Relaxed structures: CoPd3

Films of CoPd3 with (100) faces were cut to different thicknesses. Each has the bulk's composition, and bare surfaces. The in-plane lattice was held at the bulk's, and all atoms relaxed.

The (100) surface of CoPd3 (I4/mmm), 3.8 Å film, spin-polarized, relaxed in PBEsol:
8
Lattice="3.7888 0 0 0 7.643 0 0 0 14.8957" pbc="T T F"
Pd 1.894 0 6.239
Pd 0 2.18 6.522
Pd 0 5.463 6.522
Co 1.894 3.821 7.06
Co 0 0 7.836
Pd 1.894 1.641 8.374
Pd 1.894 6.002 8.374
Pd 0 3.821 8.656

The (100) surface of CoPd3 (I4/mmm), 5.7 Å film, spin-polarized, relaxed in PBEsol:
12
Lattice="3.7888 0 0 0 7.643 0 0 0 16.7914" pbc="T T F"
Pd 1.894 0 6.53
Pd 0 1.99 6.475
Pd 0 5.653 6.475
Co 1.894 3.821 6.688
Co 0 0 8.396
Pd 1.894 1.892 8.396
Pd 0 3.821 8.396
Pd 1.894 5.751 8.396
Co 1.894 3.821 10.104
Pd 1.894 0 10.261
Pd 0 1.99 10.317
Pd 0 5.653 10.317

The (100) surface of CoPd3 (I4/mmm), 7.6 Å film, spin-polarized, relaxed in PBEsol:
16
Lattice="3.7888 0 0 0 7.643 0 0 0 18.6871" pbc="T T F"
Pd 1.894 0 6.504
Pd 0 2.026 6.47
Pd 0 5.617 6.47
Co 1.894 3.821 6.7
Co 0 0 8.263
Pd 1.894 1.915 8.384
Pd 1.894 5.728 8.384
Pd 0 3.821 8.456
Pd 1.894 0 10.231
Pd 0 1.907 10.303
Pd 0 5.736 10.303
Co 1.894 3.821 10.424
Co 0 0 11.987
Pd 1.894 1.796 12.217
Pd 0 3.821 12.183
Pd 1.894 5.847 12.217
